Relaxed structures: Y3ScIn2N6

Biaxial strain was applied to Y3ScIn2N6 in the (001) plane. Positive strain is tensile. Indices refer to the conventional cell of the ordered crystal (Pmmm). The atoms and the rest of the lattice relaxed, so that the only stress is the imposed one.

Y3ScIn2N6 (Pmmm), +1% biaxial strain in the (001) plane, relaxed in r2SCAN (VASP):
{"group": "Pmmm", "cell": {"a": 3.413, "b": 4.805, "c": 10.068}, "sites": [["In", "2q", 0, 0, 0.3302], ["N", "1d", 0.5, 0, 0.5], ["N", "1e", 0, 0.5, 0], ["N", "2r", 0, 0.5, 0.3331], ["N", "2s", 0.5, 0, 0.1567], ["Sc", "1a", 0, 0, 0], ["Y", "1h", 0.5, 0.5, 0.5], ["Y", "2t", 0.5, 0.5, 0.166]]}

Y3ScIn2N6 (Pmmm), +1% biaxial strain in the (001) plane, relaxed in PBEsol (Quantum ESPRESSO):
{"group": "Pmmm", "cell": {"a": 3.392, "b": 4.772, "c": 9.993}, "sites": [["In", "2q", 0, 0, 0.3296], ["N", "1d", 0.5, 0, 0.5], ["N", "1e", 0, 0.5, 0], ["N", "2r", 0, 0.5, 0.333], ["N", "2s", 0.5, 0, 0.1552], ["Sc", "1a", 0, 0, 0], ["Y", "1h", 0.5, 0.5, 0.5], ["Y", "2t", 0.5, 0.5, 0.1658]]}

Y3ScIn2N6 (Pmmm), +2% biaxial strain in the (001) plane, relaxed in r2SCAN (VASP):
{"group": "Pmmm", "cell": {"a": 3.447, "b": 4.852, "c": 10.02}, "sites": [["In", "2q", 0, 0, 0.3303], ["N", "1d", 0.5, 0, 0.5], ["N", "1e", 0, 0.5, 0], ["N", "2r", 0, 0.5, 0.3331], ["N", "2s", 0.5, 0, 0.1568], ["Sc", "1a", 0, 0, 0], ["Y", "1h", 0.5, 0.5, 0.5], ["Y", "2t", 0.5, 0.5, 0.166]]}

Y3ScIn2N6 (Pmmm), +2% biaxial strain in the (001) plane, relaxed in PBEsol (Quantum ESPRESSO):
{"group": "Pmmm", "cell": {"a": 3.425, "b": 4.819, "c": 9.943}, "sites": [["In", "2q", 0, 0, 0.3297], ["N", "1d", 0.5, 0, 0.5], ["N", "1e", 0, 0.5, 0], ["N", "2r", 0, 0.5, 0.333], ["N", "2s", 0.5, 0, 0.1554], ["Sc", "1a", 0, 0, 0], ["Y", "1h", 0.5, 0.5, 0.5], ["Y", "2t", 0.5, 0.5, 0.1659]]}

Y3ScIn2N6 (Pmmm), +3% biaxial strain in the (001) plane, relaxed in r2SCAN (VASP):
{"group": "Pmmm", "cell": {"a": 3.481, "b": 4.9, "c": 9.975}, "sites": [["In", "2q", 0, 0, 0.3303], ["N", "1d", 0.5, 0, 0.5], ["N", "1e", 0, 0.5, 0], ["N", "2r", 0, 0.5, 0.3331], ["N", "2s", 0.5, 0, 0.157], ["Sc", "1a", 0, 0, 0], ["Y", "1h", 0.5, 0.5, 0.5], ["Y", "2t", 0.5, 0.5, 0.1661]]}

Y3ScIn2N6 (Pmmm), +3% biaxial strain in the (001) plane, relaxed in PBEsol (Quantum ESPRESSO):
{"group": "Pmmm", "cell": {"a": 3.459, "b": 4.866, "c": 9.897}, "sites": [["In", "2q", 0, 0, 0.3298], ["N", "1d", 0.5, 0, 0.5], ["N", "1e", 0, 0.5, 0], ["N", "2r", 0, 0.5, 0.3331], ["N", "2s", 0.5, 0, 0.1555], ["Sc", "1a", 0, 0, 0], ["Y", "1h", 0.5, 0.5, 0.5], ["Y", "2t", 0.5, 0.5, 0.1659]]}

Y3ScIn2N6 (Pmmm), +3% biaxial strain in the (001) plane, other dimensions held, relaxed in r2SCAN (VASP):
{"group": "Pmmm", "cell": {"a": 3.481, "b": 4.9, "c": 10.123}, "sites": [["In", "2q", 0, 0, 0.3302], ["N", "1d", 0.5, 0, 0.5], ["N", "1e", 0, 0.5, 0], ["N", "2r", 0, 0.5, 0.333], ["N", "2s", 0.5, 0, 0.1566], ["Sc", "1a", 0, 0, 0], ["Y", "1h", 0.5, 0.5, 0.5], ["Y", "2t", 0.5, 0.5, 0.1659]]}

Y3ScIn2N6 (Pmmm), +3% biaxial strain in the (001) plane, other dimensions held, relaxed in PBEsol (Quantum ESPRESSO):
{"group": "Pmmm", "cell": {"a": 3.459, "b": 4.866, "c": 10.048}, "sites": [["In", "2q", 0, 0, 0.3297], ["N", "1d", 0.5, 0, 0.5], ["N", "1e", 0, 0.5, 0], ["N", "2r", 0, 0.5, 0.333], ["N", "2s", 0.5, 0, 0.1551], ["Sc", "1a", 0, 0, 0], ["Y", "1h", 0.5, 0.5, 0.5], ["Y", "2t", 0.5, 0.5, 0.1657]]}
